Crystal record: RuCuAl4 (P4/nbm)

The starting structure is that of Al2Cu (I4/mcm), with 1/2 of the Cu replaced by Ru in one ordered arrangement.

How was it computed?
We optimised the atoms and lattice with plane-wave PBEsol in our DFT code, keeping the symmetry. We then ran the hybrid HSE06 (our DFT code) on the result. For comparison we relaxed it with the machine-learned potential PET-OMAD-S.

Computing times, on virtual CPUs of a shared AMD EPYC server
Method | k-points | One run
PBEsol (our DFT code) | 5×5×6 | 18 s on 1 CPU
r2SCAN (VASP) | 5×5×6 | not given
v2-sregTM (VASP) | 5×5×6 | not given
HSE06 (our DFT code) | 5×5×6 | 2.1 min on 4 CPUs
PET-OMAD-S | n/a | under 1 s on 1 CPU
One run is the wall time to compute the 12-atom cell from scratch, at fixed geometry with those k-points, plus any analysis of its bands, orbitals and charges, which differs between methods.

PBEsol: This metal's shear constants change too much with the k-mesh or smearing to give. HSE06 tends to make a metal's bands too wide and its moments too large, so a GGA is often nearer to measurement. The density of states is a broadened average over interpolated bands, and can be 20% or more from the value at the Fermi level itself.

What does the calculation predict?
Method | Formation energy (eV/atom) | Volume per atom (Å³) | Bulk modulus (GPa) | Density of states within 0.4 eV of E_F (states/eV per atom)
PBEsol | −0.295 | 15.15 | 95 | 0.43
HSE06 | n/a | n/a | n/a | 0.34
PET-OMAD-S | −0.303 | 15.09 | 92 | n/a

It has no band gap in PBEsol, and the states at the Fermi level are mainly Al p and Ru d. It has none in HSE06 either.

What is known of its stability?
At 0 K, PET-OMAD-S finds no imaginary vibration in a supercell of 24 atoms.

Where are the atoms?
The crystal is tetragonal (P4/nbm). Its primitive cell in extended XYZ format, in Å:
12
Lattice="5.9381 0 0 0 5.9381 0 0 0 5.1572" pbc="T T T"
Al 1.062 1.907 3.859
Al 4.032 1.062 3.859
Al 4.876 1.907 1.298
Al 1.907 1.062 1.298
Al 4.032 4.876 1.298
Al 1.062 4.032 1.298
Al 1.907 4.876 3.859
Al 4.876 4.032 3.859
Cu 0 0 0
Cu 2.969 2.969 0
Ru 0 0 2.579
Ru 2.969 2.969 2.579